TaNbWC3 (I4mm)

The starting structure is that of TaC (Fm-3m), with 1/3 of the Ta replaced by Nb and 1/3 of the Ta replaced by W in one ordered arrangement.

We optimised the atoms and lattice with plane-wave PBE in VASP, keeping the symmetry. For comparison we relaxed it with the machine-learned potential PET-OMat-S.

Computing times, on virtual CPUs of a shared server
Method | k-points | One run
PBE (VASP) | 12×12×12 | 2.4 min on 1 CPU
r2SCAN (VASP) | 12×12×12 | 2.5 min on 2 CPUs
PET-OMat-S | n/a | under 1 s on 1 CPU
One run is the wall time to compute the 6-atom cell from scratch, at fixed geometry with those k-points, plus any analysis of its bands, orbitals and charges, which differs between methods.

The formation energy's elemental references include diamond-cubic C. The plasma energy is the unscreened one, from the bands' slopes on the Fermi surface, which was sampled on a fine grid of its own, and not on the k-mesh. It is not the plasmon's energy, which is shifted by transitions between bands. Among metals that have been measured, Drude fits to optical data mostly come within 10% of such values for simple and noble metals. They are up to about 40% lower for transition metals and their compounds, and lower still for strongly correlated ones. The mean over directions is a root mean square. Spin-orbit coupling can matter with Ta and W: in tests on metals with 5d elements, it lowered the plasma energy by 5% typically and 17% at most. The product ρλ of resistivity and mean free path follows from the Fermi surface alone, which was sampled on a fine grid of its own, and not on the k-mesh. It assumes one mean free path λ for all electrons, and gives neither ρ nor λ by itself. The smaller it is, the less resistivity a thin film's or wire's surfaces add. As a guide to real films it is rough: among metals that have been measured, fits to resistivity against thickness match it for some, and are larger for most, at times tenfold. The mean over directions is a harmonic one, and can be far from the value in any one direction: here the values in the basal plane and along c differ by a factor of up to 1.8. Spin-orbit coupling can matter with Ta and W: in tests on W and Pt, it raised ρλ by 10 to 25%.

Property | PBE | PET-OMat-S
Formation energy (eV/atom) | −0.351 | −0.298
Volume per atom (Å³) | 10.99 | 11.05
Drude plasma energy (mean over directions), in eV | 7.02 | n/a
Resistivity times mean free path, ρλ (mean over directions), in 10⁻¹⁶ Ω m² | 7.24 | n/a

It has no band gap in PBE.

At 0 K, PET-OMat-S finds it unstable, with imaginary vibration in a supercell of 24 atoms (down to 113i cm⁻¹).

data_TaNbWC3
_symmetry_space_group_name_H-M 'I4mm'
_symmetry_Int_Tables_number 107
_cell_length_a 3.146
_cell_length_b 3.146
_cell_length_c 13.327
_cell_angle_alpha 90
_cell_angle_beta 90
_cell_angle_gamma 90
loop_
_atom_site_label
_atom_site_fract_x
_atom_site_fract_y
_atom_site_fract_z
C1 0 0 0.1671
C2 0 0 0.8351
C3 0 0 0.4981
Nb1 0 0 0.6637
Ta1 0 0 0.332
W1 0 0 0.004